Relaxed structures: Al2NP

One point defect at a time was put into Al2NP: P-on-Al antisite (3-fold site); Al-on-P antisite. The perfect cell has 36 atoms. Its lattice was held, and the atoms relaxed.

Al2NP (P3m1), relaxed in PBEsol (GPAW):
{"group": "P3m1", "cell": {"a": 3.46, "c": 5.788}, "sites": [["Al", "1a", 0, 0, 0.9531], ["Al", "1b", "1/3", "2/3", 0.5408], ["N", "1a", 0, 0, 0.6237], ["P", "1b", "1/3", "2/3", 0.1324]]}

A neutral P-on-Al antisite (3-fold site) in Al2NP (P3m1), 36-atom cell, spin-polarized, relaxed in PBEsol (GPAW):
36
Lattice="5.1899 2.9964 -5.7882 0 5.9928 5.7882 5.1899 -2.9964 5.7882" pbc="T T T"
N 5.185 2.977 -2.207
Al 5.193 2.982 -0.314
P 5.168 7.004 0.643
P 8.648 0.946 0.774
P 1.723 0.955 0.774
P 5.184 1.001 0.794
P 3.494 4.022 0.774
P 6.921 3.992 0.755
Al 1.76 0.909 3.12
Al 8.537 0.999 3.123
P 0.423 3.75 3.11
Al 6.823 3.949 3.134
Al 3.552 4.013 3.12
Al 5.175 6.999 3.051
Al 5.191 0.997 3.162
N 1.933 2.878 3.537
N 6.916 0.001 3.634
N 8.165 2.76 3.642
N 3.474 6.006 3.581
N 6.871 6.02 3.569
N 3.442 0.058 3.666
N 5.13 2.982 3.666
Al 8.607 2.98 5.399
Al 6.96 -0.024 5.521
Al 1.753 2.982 5.479
Al 3.473 5.997 5.475
Al 6.894 6.007 5.459
Al 3.494 -0.026 5.572
Al 5.229 2.979 5.572
P 3.463 3.994 6.543
P 6.964 4.022 6.562
P 5.275 0.949 6.734
Al 3.45 4.101 8.923
Al 6.862 4.092 8.911
N 5.152 3.533 9.43
Al 5.182 3.041 11.188

A neutral Al-on-P antisite in Al2NP (P3m1), 36-atom cell, relaxed in PBEsol (GPAW):
36
Lattice="5.1899 2.9964 -5.7882 0 5.9928 5.7882 5.1899 -2.9964 5.7882" pbc="T T T"
N 5.194 3.009 -2.147
Al 5.2 3.027 -0.248
P 5.158 0.99 0.703
P 8.659 1.172 0.748
P 3.199 3.861 0.685
P 7.066 3.93 0.748
P 5.055 6.923 0.802
P 1.738 0.945 0.881
Al 5.186 1.006 3.06
Al 8.664 0.975 3.101
Al 3.366 4.006 3.059
Al 6.898 4.033 3.101
Al 5.186 6.999 3.186
Al 1.779 1.007 3.271
N 6.956 -0.082 3.421
N 5.129 3.083 3.421
N 3.518 0.043 3.64
N 8.602 2.978 3.648
N 3.395 5.965 3.574
N 6.925 6.004 3.641
N 1.755 2.967 3.737
Al 6.705 -0.275 5.263
Al 4.836 2.962 5.263
Al 3.899 0.263 5.526
Al 8.523 2.932 5.531
Al 3.413 5.975 5.477
Al 6.944 6 5.54
Al 1.707 2.99 5.634
P 6.665 3.85 6.474
P 3.41 4.043 6.669
Al 5.894 1.415 6.843
Al 6.874 3.922 8.847
Al 3.484 4.047 9.059
Al 5.147 0.983 9.154
N 5.169 3.046 9.525
Al 5.165 2.993 11.422
